Tetragonal Co2Ag2Ru from first principles

Co2Ag2Ru was derived from Co2Ag2Cu (I4mm; itself made from Ag by substitution) by replacing Cu by Ru.

We optimised the atoms and lattice with plane-wave PBEsol, keeping the symmetry. We then ran the hybrid HSE06 on the result. For comparison we relaxed it with the machine-learned potential PET-OMat-S.

Computing times, on virtual CPUs of a shared Intel Xeon server
Method | k-points | One run
PBEsol | 13×13×13 | 2.1 min on 2 CPUs
r2SCAN | 13×13×13 | 96 s on 2 CPUs
HSE06 | 11×11×11 | 1.8 min on 16 CPUs
HSE03 | 11×11×11 | 1.8 min on 16 CPUs
PET-OMat-S | n/a | under 1 s on 1 CPU
PBEsol+DMFT (w2dynamics) | 14×14×14 | not given
One run is the wall time to compute the 5-atom cell from scratch, at fixed geometry with those k-points, plus any analysis of its bands, orbitals and charges, which differs between methods. DMFT's k-points and times are for primitive cells, which can have fewer atoms, and one run covers its bands and all the iterations of its loop.

HSE06 tends to make a metal's bands too wide and its moments too large, so a GGA is often nearer to measurement. The density of states is a broadened average over interpolated bands, and can be 20% or more from the value at the Fermi level itself. Bulk Co2Ag2Ru was computed with parallel spins. At its relaxed geometry under PBEsol, one antiparallel start ends within 15 meV per magnetic atom, so the true order is left open.

The crystal is tetragonal (I4mm). Its primitive cell in JSON:
{"lattice_angstrom": [[0.0, -2.6545, 0.0], [-2.6545, 0.0, 0.0], [1.3272, -1.3272, -9.5522]], "species": ["Co", "Co", "Ru", "Ag", "Ag"], "fractional": [[0.7846, 0.2154, 0.4309], [0.2053, 0.7947, 0.5893], [0.6177, 0.3823, 0.7646], [0.0046, 0.9954, 0.9907], [0.3878, 0.6122, 0.2245]]}

Property | Method and value
Formation energy (eV/atom) | PBEsol gives 0.301, PET-OMat-S gives 0.292
Spin moment per atom (μB) | PBEsol gives 0.53, HSE06 gives 1.15
Volume per atom (Å³) | PBEsol gives 13.46, PET-OMat-S gives 14.20
Bulk modulus (GPa) | PET-OMat-S gives 141
Density of states at E_F (states/eV per atom) | PBEsol gives 1.18, HSE06 gives 0.26

It has no band gap in PBEsol, and the states at the Fermi level are mainly Co d and Ru d. It has none in HSE06 or HSE03 either. Dynamical mean-field theory (PBEsol+DMFT in w2dynamics; U = 7.3 eV and J = 0.88 eV on Co d; U = 4.7 eV and J = 0.62 eV on Ru d) describes the paramagnet at 600 K. Such results depend on U and J. The paramagnet is a metal whose quasiparticles are damped, so its mass enhancement is rough. It has a mass enhancement of 3.1 and unscreened d moments of up to 1.3 μB.

At 0 K, PET-OMat-S finds no imaginary vibration in a supercell of 80 atoms. In PBEsol it is unstable against its elements.